Relaxed structures: TiSnTe4

Biaxial strain was applied to TiSnTe4 in the (0001) plane. Positive strain is tensile. The atoms and the rest of the lattice relaxed, so that the only stress is the imposed one.

TiSnTe4 (P3m1), relaxed in LDA (GPAW):
{"group": "P3m1", "cell": {"a": 3.884, "c": 12.618}, "sites": [["Sn", "1c", "2/3", "1/3", 0.1223], ["Te", "1a", 0, 0, 0.5014], ["Te", "1a", 0, 0, 0.9765], ["Te", "1b", "1/3", "2/3", 0.2661], ["Te", "1c", "2/3", "1/3", 0.7551], ["Ti", "1b", "1/3", "2/3", 0.6286]]}

TiSnTe4 (P3m1), -1.5% biaxial strain in the (0001) plane, relaxed in r2SCAN+rVV10 (our DFT code):
{"group": "P3m1", "cell": {"a": 3.913, "c": 13.661}, "sites": [["Sn", "1c", "2/3", "1/3", 0.1235], ["Te", "1a", 0, 0, 0.5061], ["Te", "1a", 0, 0, 0.9899], ["Te", "1b", "1/3", "2/3", 0.2566], ["Te", "1c", "2/3", "1/3", 0.747], ["Ti", "1b", "1/3", "2/3", 0.627]]}

TiSnTe4 (P3m1), -1.5% biaxial strain in the (0001) plane, relaxed in rVV10 (our DFT code):
{"group": "P3m1", "cell": {"a": 3.975, "c": 13.515}, "sites": [["Sn", "1c", "2/3", "1/3", 0.1232], ["Te", "1a", 0, 0, 0.5044], ["Te", "1a", 0, 0, 0.9824], ["Te", "1b", "1/3", "2/3", 0.263], ["Te", "1c", "2/3", "1/3", 0.7496], ["Ti", "1b", "1/3", "2/3", 0.6275]]}

TiSnTe4 (P3m1), -1.5% biaxial strain in the (0001) plane, relaxed in LDA (GPAW):
{"group": "P3m1", "cell": {"a": 3.826, "c": 12.833}, "sites": [["Sn", "1c", "2/3", "1/3", 0.1226], ["Te", "1a", 0, 0, 0.5007], ["Te", "1a", 0, 0, 0.9771], ["Te", "1b", "1/3", "2/3", 0.2666], ["Te", "1c", "2/3", "1/3", 0.7548], ["Ti", "1b", "1/3", "2/3", 0.6283]]}

TiSnTe4 (P3m1), -0.75% biaxial strain in the (0001) plane, relaxed in r2SCAN+rVV10 (our DFT code):
{"group": "P3m1", "cell": {"a": 3.943, "c": 13.531}, "sites": [["Sn", "1c", "2/3", "1/3", 0.1233], ["Te", "1a", 0, 0, 0.5061], ["Te", "1a", 0, 0, 0.9893], ["Te", "1b", "1/3", "2/3", 0.2567], ["Te", "1c", "2/3", "1/3", 0.7473], ["Ti", "1b", "1/3", "2/3", 0.6272]]}

TiSnTe4 (P3m1), -0.75% biaxial strain in the (0001) plane, relaxed in rVV10 (our DFT code):
{"group": "P3m1", "cell": {"a": 4.005, "c": 13.396}, "sites": [["Sn", "1c", "2/3", "1/3", 0.1231], ["Te", "1a", 0, 0, 0.5045], ["Te", "1a", 0, 0, 0.9821], ["Te", "1b", "1/3", "2/3", 0.263], ["Te", "1c", "2/3", "1/3", 0.7497], ["Ti", "1b", "1/3", "2/3", 0.6276]]}

TiSnTe4 (P3m1), -0.75% biaxial strain in the (0001) plane, relaxed in LDA (GPAW):
{"group": "P3m1", "cell": {"a": 3.855, "c": 12.723}, "sites": [["Sn", "1c", "2/3", "1/3", 0.1224], ["Te", "1a", 0, 0, 0.501], ["Te", "1a", 0, 0, 0.9768], ["Te", "1b", "1/3", "2/3", 0.2663], ["Te", "1c", "2/3", "1/3", 0.755], ["Ti", "1b", "1/3", "2/3", 0.6285]]}

TiSnTe4 (P3m1), +0.75% biaxial strain in the (0001) plane, relaxed in r2SCAN+rVV10 (our DFT code):
{"group": "P3m1", "cell": {"a": 4.002, "c": 13.239}, "sites": [["Sn", "1c", "2/3", "1/3", 0.1228], ["Te", "1a", 0, 0, 0.5063], ["Te", "1a", 0, 0, 0.9877], ["Te", "1b", "1/3", "2/3", 0.2571], ["Te", "1c", "2/3", "1/3", 0.7482], ["Ti", "1b", "1/3", "2/3", 0.6278]]}

TiSnTe4 (P3m1), +0.75% biaxial strain in the (0001) plane, relaxed in rVV10 (our DFT code):
{"group": "P3m1", "cell": {"a": 4.066, "c": 13.133}, "sites": [["Sn", "1c", "2/3", "1/3", 0.123], ["Te", "1a", 0, 0, 0.5048], ["Te", "1a", 0, 0, 0.9811], ["Te", "1b", "1/3", "2/3", 0.2632], ["Te", "1c", "2/3", "1/3", 0.7501], ["Ti", "1b", "1/3", "2/3", 0.6278]]}

TiSnTe4 (P3m1), +0.75% biaxial strain in the (0001) plane, relaxed in LDA (GPAW):
{"group": "P3m1", "cell": {"a": 3.913, "c": 12.517}, "sites": [["Sn", "1c", "2/3", "1/3", 0.1223], ["Te", "1a", 0, 0, 0.5017], ["Te", "1a", 0, 0, 0.9763], ["Te", "1b", "1/3", "2/3", 0.266], ["Te", "1c", "2/3", "1/3", 0.7551], ["Ti", "1b", "1/3", "2/3", 0.6287]]}

TiSnTe4 (P3m1), +1.5% biaxial strain in the (0001) plane, relaxed in r2SCAN+rVV10 (our DFT code):
{"group": "P3m1", "cell": {"a": 4.032, "c": 13.124}, "sites": [["Sn", "1c", "2/3", "1/3", 0.1227], ["Te", "1a", 0, 0, 0.5065], ["Te", "1a", 0, 0, 0.9872], ["Te", "1b", "1/3", "2/3", 0.2572], ["Te", "1c", "2/3", "1/3", 0.7483], ["Ti", "1b", "1/3", "2/3", 0.628]]}

TiSnTe4 (P3m1), +1.5% biaxial strain in the (0001) plane, relaxed in rVV10 (our DFT code):
{"group": "P3m1", "cell": {"a": 4.096, "c": 13.01}, "sites": [["Sn", "1c", "2/3", "1/3", 0.123], ["Te", "1a", 0, 0, 0.505], ["Te", "1a", 0, 0, 0.9807], ["Te", "1b", "1/3", "2/3", 0.2633], ["Te", "1c", "2/3", "1/3", 0.7502], ["Ti", "1b", "1/3", "2/3", 0.6279]]}

TiSnTe4 (P3m1), +1.5% biaxial strain in the (0001) plane, relaxed in LDA (GPAW):
{"group": "P3m1", "cell": {"a": 3.942, "c": 12.426}, "sites": [["Sn", "1c", "2/3", "1/3", 0.1223], ["Te", "1a", 0, 0, 0.5021], ["Te", "1a", 0, 0, 0.9762], ["Te", "1b", "1/3", "2/3", 0.2658], ["Te", "1c", "2/3", "1/3", 0.7549], ["Ti", "1b", "1/3", "2/3", 0.6287]]}

TiSnTe4 (P3m1), +1.5% biaxial strain in the (0001) plane, other dimensions held, relaxed in r2SCAN+rVV10 (our DFT code):
{"group": "P3m1", "cell": {"a": 4.032, "c": 13.375}, "sites": [["Sn", "1c", "2/3", "1/3", 0.1227], ["Te", "1a", 0, 0, 0.5083], ["Te", "1a", 0, 0, 0.9895], ["Te", "1b", "1/3", "2/3", 0.2551], ["Te", "1c", "2/3", "1/3", 0.7465], ["Ti", "1b", "1/3", "2/3", 0.6279]]}

TiSnTe4 (P3m1), +1.5% biaxial strain in the (0001) plane, other dimensions held, relaxed in rVV10 (our DFT code):
{"group": "P3m1", "cell": {"a": 4.096, "c": 13.266}, "sites": [["Sn", "1c", "2/3", "1/3", 0.1228], ["Te", "1a", 0, 0, 0.5067], ["Te", "1a", 0, 0, 0.9828], ["Te", "1b", "1/3", "2/3", 0.2612], ["Te", "1c", "2/3", "1/3", 0.7486], ["Ti", "1b", "1/3", "2/3", 0.628]]}

TiSnTe4 (P3m1), +1.5% biaxial strain in the (0001) plane, other dimensions held, relaxed in LDA (GPAW):
{"group": "P3m1", "cell": {"a": 3.942, "c": 12.615}, "sites": [["Sn", "1c", "2/3", "1/3", 0.1219], ["Te", "1a", 0, 0, 0.5038], ["Te", "1a", 0, 0, 0.9776], ["Te", "1b", "1/3", "2/3", 0.2638], ["Te", "1c", "2/3", "1/3", 0.7539], ["Ti", "1b", "1/3", "2/3", 0.629]]}
